Relaxed structures: Ni2GeSi

In Ni2GeSi, every Ni atom was replaced by Co, Pd or Pt. Each began in the structure of Ni2GeSi, and the atoms and the lattice relaxed within its symmetry.

Pd2GeSi (P21), held on the lattice of Ni2GeSi, relaxed in PBEsol (VASP):
{"group": "P2_1", "cell": {"a": 4.586, "b": 4.525, "c": 4.599, "beta": 91.32}, "sites": [["Ge", "2a", 0.1474, 0.1504, 0.591], ["Pd", "2a", 0.1588, 0.3509, 0.0835], ["Pd", "2a", 0.358, 0.6537, 0.598], ["Si", "2a", 0.3476, 0.8451, 0.0912]]}
